Relaxed structures: HfZr2

In HfZr2, every Zr atom was replaced by Ti, Nb or Ta. Each began in the structure of HfZr2, and the atoms and the lattice relaxed within its symmetry.

HfZr2 (P-62m), relaxed in GAM (VASP):
{"group": "P-62m", "cell": {"a": 5.615, "c": 5.153}, "sites": [["Hf", "2c", "1/3", "2/3", 0], ["Zr", "1a", 0, 0, 0], ["Zr", "3g", 0, 0.6641, 0.5]]}

HfTi2 (P-62m), unstable to distortion according to a learned potential, relaxed in r2SCAN (our DFT code):
{"group": "P-62m", "cell": {"a": 5.275, "c": 4.739}, "sites": [["Hf", "2c", "1/3", "2/3", 0], ["Ti", "1a", 0, 0, 0], ["Ti", "3g", 0, 0.6841, 0.5]]}

HfTi2 (P-62m), unstable to distortion according to a learned potential, relaxed in PBEsol (our DFT code):
{"group": "P-62m", "cell": {"a": 5.217, "c": 4.687}, "sites": [["Hf", "2c", "1/3", "2/3", 0], ["Ti", "1a", 0, 0, 0], ["Ti", "3g", 0, 0.6851, 0.5]]}

HfTi2 (P-62m), unstable to distortion according to a learned potential, relaxed in GAM (VASP):
{"group": "P-62m", "cell": {"a": 5.292, "c": 4.766}, "sites": [["Hf", "2c", "1/3", "2/3", 0], ["Ti", "1a", 0, 0, 0], ["Ti", "3g", 0, 0.683, 0.5]]}

HfNb2 (P-62m), unstable to distortion according to a learned potential, relaxed in r2SCAN (our DFT code):
{"group": "P-62m", "cell": {"a": 5.143, "c": 5.149}, "sites": [["Hf", "2c", "1/3", "2/3", 0], ["Nb", "1a", 0, 0, 0], ["Nb", "3g", 0, 0.6742, 0.5]]}

HfNb2 (P-62m), unstable to distortion according to a learned potential, relaxed in PBEsol (our DFT code):
{"group": "P-62m", "cell": {"a": 5.061, "c": 5.15}, "sites": [["Hf", "2c", "1/3", "2/3", 0], ["Nb", "1a", 0, 0, 0], ["Nb", "3g", 0, 0.672, 0.5]]}

HfNb2 (P-62m), unstable to distortion according to a learned potential, relaxed in GAM (VASP):
{"group": "P-62m", "cell": {"a": 5.233, "c": 5.044}, "sites": [["Hf", "2c", "1/3", "2/3", 0], ["Nb", "1a", 0, 0, 0], ["Nb", "3g", 0, 0.6734, 0.5]]}

HfTa2 (P-62m), unstable to distortion according to a learned potential, relaxed in r2SCAN (our DFT code):
{"group": "P-62m", "cell": {"a": 5.177, "c": 5.06}, "sites": [["Hf", "2c", "1/3", "2/3", 0], ["Ta", "1a", 0, 0, 0], ["Ta", "3g", 0, 0.6789, 0.5]]}

HfTa2 (P-62m), unstable to distortion according to a learned potential, relaxed in PBEsol (our DFT code):
{"group": "P-62m", "cell": {"a": 5.108, "c": 5.064}, "sites": [["Hf", "2c", "1/3", "2/3", 0], ["Ta", "1a", 0, 0, 0], ["Ta", "3g", 0, 0.6766, 0.5]]}

HfTa2 (P-62m), unstable to distortion according to a learned potential, relaxed in GAM (VASP):
{"group": "P-62m", "cell": {"a": 5.238, "c": 5.012}, "sites": [["Hf", "2c", "1/3", "2/3", 0], ["Ta", "1a", 0, 0, 0], ["Ta", "3g", 0, 0.6773, 0.5]]}

HfTi2 (P-62m), held on the lattice of HfZr2, relaxed in r2SCAN (our DFT code):
{"group": "P-62m", "cell": {"a": 5.594, "c": 5.119}, "sites": [["Hf", "2c", "1/3", "2/3", 0], ["Ti", "1a", 0, 0, 0], ["Ti", "3g", 0, 0.6847, 0.5]]}

HfTi2 (P-62m), held on the lattice of HfZr2, relaxed in PBEsol (our DFT code):
{"group": "P-62m", "cell": {"a": 5.504, "c": 5.075}, "sites": [["Hf", "2c", "1/3", "2/3", 0], ["Ti", "1a", 0, 0, 0], ["Ti", "3g", 0, 0.685, 0.5]]}

HfTi2 (P-62m), held on the lattice of HfZr2, relaxed in GAM (VASP):
{"group": "P-62m", "cell": {"a": 5.615, "c": 5.154}, "sites": [["Hf", "2c", "1/3", "2/3", 0], ["Ti", "1a", 0, 0, 0], ["Ti", "3g", 0, 0.6807, 0.5]]}
